Relaxed structures: In3GaAlSb5

In In3GaAlSb5, every Sb atom was replaced by N, P or As. Each began in the structure of In3GaAlSb5, and the atoms and the lattice relaxed within its symmetry.

In3GaAlAs5 (Cm), held on the lattice of In3GaAlSb5, relaxed in PBE (VASP):
{"group": "Cm", "cell": {"a": 15.164, "b": 4.583, "c": 11.189, "beta": 119.58}, "sites": [["Al", "2a", 0.3962, 0, 0.5912], ["As", "2a", 0.1074, 0.5, 0.1498], ["As", "2a", 0.2101, 0, 0.5552], ["As", "2a", 0.3008, 0.5, 0.9647], ["As", "2a", 0.3946, 0, 0.3511], ["As", "2a", 0.488, 0.5, 0.7298], ["Ga", "2a", 0.3002, 0.5, 0.2051], ["In", "2a", 0.0007, 0, 0.9958], ["In", "2a", 0.1031, 0.5, 0.4024], ["In", "2a", 0.1988, 0, 0.8047]]}
